Relaxed structures: Rb2CaZnF6

One point defect at a time was put into Rb2CaZnF6: F vacancy (next to 1 Zn); Rb vacancy. The perfect cell has 30 atoms. Its lattice was held, and the atoms relaxed.

A neutral F vacancy (next to 1 Zn) in Rb2CaZnF6 (P4/mmm), 30-atom cell, spin-polarized, relaxed in PBEsol (VASP):
{"group": "Cmm2", "cell": {"a": 6.117, "b": 18.351, "c": 8.426}, "sites": [["Ca", "2b", 0, 0.5, 0.0178], ["Ca", "4e", 0, 0.166, 0.9982], ["F", "2b", 0, 0.5, 0.2779], ["F", "4c", 0.25, 0.25, 0.0099], ["F", "4c", 0.25, 0.25, 0.4924], ["F", "4e", 0, 0.1627, 0.2639], ["F", "4e", 0, 0.1739, 0.7331], ["F", "8f", 0.2422, 0.0871, 0.5046], ["F", "8f", 0.247, 0.418, 0.9799], ["Rb", "2a", 0, 0, 0.2828], ["Rb", "2a", 0, 0, 0.7342], ["Rb", "4e", 0, 0.3301, 0.7328], ["Rb", "4e", 0, 0.3315, 0.2692], ["Zn", "2b", 0, 0.5, 0.5203], ["Zn", "4e", 0, 0.1673, 0.4992]]}

A neutral Rb vacancy in Rb2CaZnF6 (P4/mmm), 30-atom cell, spin-polarized, relaxed in PBEsol (VASP):
{"group": "Cmm2", "cell": {"a": 6.117, "b": 18.351, "c": 8.426}, "sites": [["Ca", "2b", 0, 0.5, 0.9919], ["Ca", "4e", 0, 0.1643, 0.9939], ["F", "2b", 0, 0.5, 0.2762], ["F", "2b", 0, 0.5, 0.7229], ["F", "4c", 0.25, 0.25, 0.4996], ["F", "4c", 0.25, 0.25, 0.9927], ["F", "4e", 0, 0.1696, 0.2715], ["F", "4e", 0, 0.1708, 0.7244], ["F", "8f", 0.2392, 0.4138, 0.0227], ["F", "8f", 0.2456, 0.4131, 0.4928], ["Rb", "2a", 0, 0, 0.2663], ["Rb", "4e", 0, 0.3323, 0.2578], ["Rb", "4e", 0, 0.3343, 0.7345], ["Zn", "2b", 0, 0.5, 0.5002], ["Zn", "4e", 0, 0.1642, 0.4986]]}
